Computed properties of Rh4Ni2Pd3 (Immm)

Rh4Ni2Pd3 was modelled from Ir4Ni5 (I4/mmm) by replacing 60% of the Ni by Pd in an ordered pattern, then replacing Ir by Rh.

r2SCAN: meta-GGA DFT, gave the structure
PBEsol: plane-wave DFT, relaxed for itself
MACE-MPA-0: machine-learned potential, relaxed for itself

Computing times, on virtual CPUs of a shared AMD EPYC server
Method | k-points | One run
r2SCAN | 10×10×10 | 3.1 min on 2 CPUs
PBEsol | 10×10×10 | 1.7 min on 2 CPUs
MACE-MPA-0 | n/a | under 1 s on 1 CPU
PBEsol+DMFT (w2dynamics) | 10×10×10 | not given
One run is the wall time to compute the 9-atom cell from scratch, at fixed geometry with those k-points, plus any analysis of its bands, orbitals and charges, which differs between methods. DMFT's k-points and times are for primitive cells, which can have fewer atoms, and one run covers its bands and all the iterations of its loop.

r2SCAN tends to overstate a metal's moments. Bulk Rh4Ni2Pd3 was computed with parallel spins. At its relaxed geometry under PBEsol, one antiparallel start ends within 15 meV per magnetic atom, so the true order is left open. That test may not hold for r2SCAN, which finds much larger moments.

The crystal is orthorhombic (Immm). Its primitive cell in extended XYZ format, in Å:
9
Lattice="-4.0721 4.0263 1.8778 4.0721 -4.0263 1.8778 4.0721 4.0263 -1.8778" pbc="T T T"
Pd 0 0 0
Pd 0 2.723 0
Pd 0 5.33 0
Ni 2.669 0 0
Ni 5.475 0 0
Rh 2.671 2.68 0
Rh 1.401 1.346 1.878
Rh 1.401 -1.346 1.878
Rh 2.671 5.372 0

At 0 K, MACE-MPA-0 finds no imaginary vibration in a supercell of 72 atoms. In r2SCAN it is unstable against its elements.

Property | Method and value
Formation energy (eV/atom) | r2SCAN gives 0.061, PBEsol gives 0.096, MACE-MPA-0 gives 0.078
Spin moment per atom (μB) | r2SCAN gives 0.79, PBEsol gives 0.45
Volume per atom (Å³) | r2SCAN gives 13.68, PBEsol gives 13.30, MACE-MPA-0 gives 13.97
Bulk modulus (GPa) | MACE-MPA-0 gives 197

It has no band gap in r2SCAN, and the states at the Fermi level are mainly Rh d, Ni d and Pd d. Dynamical mean-field theory (PBEsol+DMFT in w2dynamics; U = 8.5 eV and J = 0.93 eV on Ni d; U = 5.1 eV and J = 0.7 eV on Pd d; U = 4.5 eV and J = 0.67 eV on Rh d) describes the paramagnet at 600 K. Such results depend on U and J. The paramagnet is a Fermi liquid. It has a mass enhancement of 1.6 and no large unscreened d moment.